Relaxed structures: Ag2CuPS4

Films of Ag2CuPS4 with (100) faces were cut to different thicknesses. Each has the bulk's composition, and bare surfaces. The in-plane lattice was held at the bulk's, and all atoms relaxed.

Ag2CuPS4 (I-4), relaxed in PBEsol (GPAW):
{"group": "I-4", "cell": {"a": 5.543, "c": 10.081}, "sites": [["Ag", "2a", 0, 0, 0], ["Ag", "2d", 0, 0.5, 0.75], ["Cu", "2b", 0, 0, 0.5], ["P", "2c", 0, 0.5, 0.25], ["S", "8g", 0.1994, 0.2671, 0.3698]]}

The (100) surface of Ag2CuPS4 (I-4), 5.5 Å film, relaxed in r2SCAN (VASP):
16
Lattice="5.6369 0 0 0 10.0028 0 0 0 18.3465" pbc="T T F"
S 0.953 3.206 6.169
S 4.181 1.156 6.806
Ag 2.581 4.441 7.408
P 5.501 2.406 7.636
Cu 2.799 0.56 8.448
Ag 0.157 7.921 8.551
S 4.603 3.956 8.792
S 1.91 6.363 9.136
S 0.909 1.361 9.211
S 3.852 8.957 9.554
Ag 2.662 2.92 9.796
Cu 0.019 5.561 9.899
P 2.954 7.407 10.71
Ag 0.238 9.442 10.939
S 4.274 6.157 11.54
S 1.865 8.208 12.178

The (100) surface of Ag2CuPS4 (I-4), 5.5 Å film, relaxed in PBEsol (GPAW):
16
Lattice="5.5434 0 0 0 10.0811 0 0 0 18.3465" pbc="T T F"
S 0.984 3.225 6.215
S 4.1 1.168 6.817
Ag 2.497 4.497 7.515
P 5.408 2.428 7.679
Cu 2.739 0.573 8.464
Ag 0.132 7.94 8.538
S 4.515 3.987 8.847
S 1.885 6.427 9.05
S 0.887 1.386 9.297
S 3.8 9.027 9.499
Ag 2.639 2.899 9.808
Cu 0.032 5.613 9.882
P 2.907 7.468 10.667
Ag 0.275 9.537 10.832
S 4.215 6.208 11.529
S 1.788 8.266 12.131

The (100) surface of Ag2CuPS4 (I-4), 8.3 Å film, relaxed in r2SCAN (VASP):
24
Lattice="5.6369 0 0 0 10.0028 0 0 0 21.1149" pbc="T T F"
S 0.92 3.611 6.225
S 4.433 1.242 6.624
P 5.618 2.526 7.617
Ag 2.692 4.275 7.623
Cu 3.004 0.696 8.149
Ag 5.605 7.507 8.694
S 1.165 1.432 8.987
S 4.593 3.801 8.968
S 3.702 8.786 9.167
S 1.714 6.132 9.415
Ag 2.818 2.638 10.557
Cu 0 5.066 10.557
P 2.818 7.475 10.557
Ag 0 9.836 10.557
S 3.923 6.132 11.7
S 1.935 8.786 11.948
S 4.472 1.432 12.128
S 1.044 3.801 12.147
Ag 0.032 7.507 12.42
Cu 2.633 0.696 12.966
P 0.019 2.526 13.498
Ag 2.945 4.275 13.492
S 1.204 1.242 14.49
S 4.717 3.611 14.89

The (100) surface of Ag2CuPS4 (I-4), 8.3 Å film, relaxed in PBEsol (GPAW):
24
Lattice="5.5434 0 0 0 10.0811 0 0 0 21.1149" pbc="T T F"
S 0.923 3.647 6.276
S 4.337 1.273 6.642
P 5.517 2.549 7.673
Ag 2.605 4.312 7.738
Cu 2.966 0.722 8.206
Ag 5.494 7.534 8.779
S 4.494 3.826 9.048
S 1.127 1.424 9.066
S 3.651 8.881 9.151
S 1.708 6.159 9.373
Ag 2.772 2.626 10.557
Cu 0 5.174 10.557
P 2.772 7.546 10.557
Ag 0 9.852 10.557
S 3.836 6.159 11.742
S 4.416 1.424 12.049
S 1.892 8.881 11.964
S 1.049 3.826 12.067
Ag 0.049 7.534 12.336
Cu 2.577 0.722 12.909
P 0.026 2.549 13.442
Ag 2.938 4.312 13.377
S 1.206 1.273 14.473
S 4.621 3.647 14.839

The (100) surface of Ag2CuPS4 (I-4), 11.1 Å film, relaxed in r2SCAN (VASP):
32
Lattice="5.6369 0 0 0 10.0028 0 0 0 23.8833" pbc="T T F"
S 1.038 3.483 6.115
S 4.409 1.278 6.65
Ag 2.756 4.281 7.513
P 0.054 2.52 7.558
Cu 3.045 0.622 8.222
S 4.736 3.971 8.816
Ag 0.048 7.38 8.806
S 1.183 1.44 8.987
S 3.738 8.688 9.111
S 1.856 6.032 9.533
Ag 3.006 2.73 10.212
Ag 5.488 9.922 10.502
Cu 0.003 5.057 10.616
P 2.858 7.485 10.608
S 4.251 6.454 11.749
S 1.698 8.68 11.8
S 4.204 1.453 12.134
S 1.12 3.679 12.083
Cu 2.815 0.056 13.267
P 5.598 2.483 13.275
Ag 2.968 4.921 13.381
Ag 5.45 7.732 13.671
S 0.962 1.031 14.35
S 4.717 3.686 14.772
S 1.635 6.441 14.896
Ag 2.771 2.378 15.077
S 3.719 8.972 15.067
Cu 5.41 5.623 15.662
P 2.765 7.521 16.326
Ag 0.063 9.282 16.37
S 4.046 6.279 17.234
S 1.78 8.485 17.768

The (100) surface of Ag2CuPS4 (I-4), 11.1 Å film, relaxed in PBEsol (GPAW):
32
Lattice="5.5434 0 0 0 10.0811 0 0 0 23.8833" pbc="T T F"
S 0.982 3.557 6.202
S 4.265 1.315 6.668
P 5.541 2.54 7.63
Ag 2.622 4.313 7.67
Cu 2.982 0.635 8.283
S 4.577 3.952 8.944
Ag 0.032 7.467 8.912
S 1.111 1.409 9.051
S 3.654 8.773 9.133
S 1.817 6.083 9.513
Ag 2.863 2.7 10.272
Ag 5.373 9.955 10.53
Cu 0.016 5.136 10.611
P 2.788 7.55 10.648
S 4.179 6.481 11.795
S 1.623 8.782 11.849
S 1.149 3.742 12.035
S 4.136 1.441 12.089
P 5.527 2.51 13.235
Cu 2.756 0.096 13.272
Ag 2.942 4.915 13.354
Ag 5.452 7.74 13.611
S 0.954 1.043 14.37
S 4.661 3.732 14.751
S 1.661 6.449 14.833
S 3.738 8.992 14.939
Ag 2.74 2.426 14.971
Cu 5.334 5.676 15.6
Ag 0.15 9.353 16.213
P 2.774 7.581 16.254
S 4.05 6.356 17.216
S 1.79 8.598 17.681

The (100) surface of Ag2CuPS4 (I-4), 13.8 Å film, relaxed in r2SCAN (VASP):
40
Lattice="5.6369 0 0 0 10.0028 0 0 0 26.6517" pbc="T T F"
S 0.986 3.57 6.115
S 4.444 1.268 6.624
P 0.051 2.539 7.546
Ag 2.747 4.296 7.493
Cu 3.076 0.639 8.207
Ag 0.019 7.353 8.747
S 4.673 3.91 8.84
S 1.228 1.492 8.963
S 3.698 8.641 9.016
S 1.798 6.018 9.531
Ag 5.415 9.974 10.311
Ag 3.092 2.613 10.39
Cu 5.578 5.011 10.618
P 2.833 7.475 10.559
S 4.183 6.419 11.719
S 1.726 8.794 11.692
S 1.102 3.636 12.025
S 4.344 1.29 12.228
P 0 2.481 13.326
Ag 2.818 4.934 13.326
Ag 0 7.774 13.326
Cu 2.818 9.987 13.326
S 1.293 1.29 14.423
S 4.535 3.636 14.626
S 1.454 6.419 14.933
S 3.91 8.794 14.96
Cu 0.059 5.011 16.034
P 2.804 7.475 16.093
Ag 2.545 2.613 16.262
Ag 0.222 9.974 16.341
S 3.839 6.018 17.121
S 1.939 8.641 17.636
S 4.409 1.492 17.689
S 0.964 3.91 17.812
Ag 5.618 7.353 17.905
Cu 2.561 0.639 18.445
P 5.586 2.539 19.105
Ag 2.889 4.296 19.158
S 1.193 1.268 20.028
S 4.651 3.57 20.537

The (100) surface of Ag2CuPS4 (I-4), 13.8 Å film, relaxed in PBEsol (GPAW):
40
Lattice="5.5434 0 0 0 10.0811 0 0 0 26.6517" pbc="T T F"
S 0.983 3.606 6.223
S 4.332 1.295 6.679
P 0.033 2.549 7.646
Ag 2.645 4.328 7.683
Cu 3.041 0.652 8.309
Ag 0.011 7.422 8.88
S 4.566 3.909 8.976
S 1.183 1.46 9.073
S 3.633 8.721 9.058
S 1.783 6.059 9.533
Ag 2.981 2.612 10.436
Ag 5.308 10.006 10.38
Cu 5.525 5.105 10.646
P 2.78 7.54 10.618
S 1.653 8.887 11.747
S 4.12 6.447 11.791
S 1.119 3.687 12.02
S 4.251 1.311 12.207
Cu 2.772 0 13.326
P 0 2.514 13.326
Ag 2.772 4.974 13.326
Ag 0 7.818 13.326
S 1.292 1.311 14.445
S 4.424 3.687 14.632
S 1.424 6.447 14.861
S 3.89 8.887 14.905
Cu 0.018 5.105 16.006
P 2.763 7.54 16.034
Ag 2.562 2.612 16.216
Ag 0.235 10.006 16.272
S 3.76 6.059 17.119
S 4.361 1.46 17.578
S 1.911 8.721 17.594
S 0.977 3.909 17.676
Ag 5.532 7.422 17.772
Cu 2.502 0.652 18.343
P 5.51 2.549 19.006
Ag 2.899 4.328 18.969
S 1.212 1.295 19.972
S 4.56 3.606 20.428
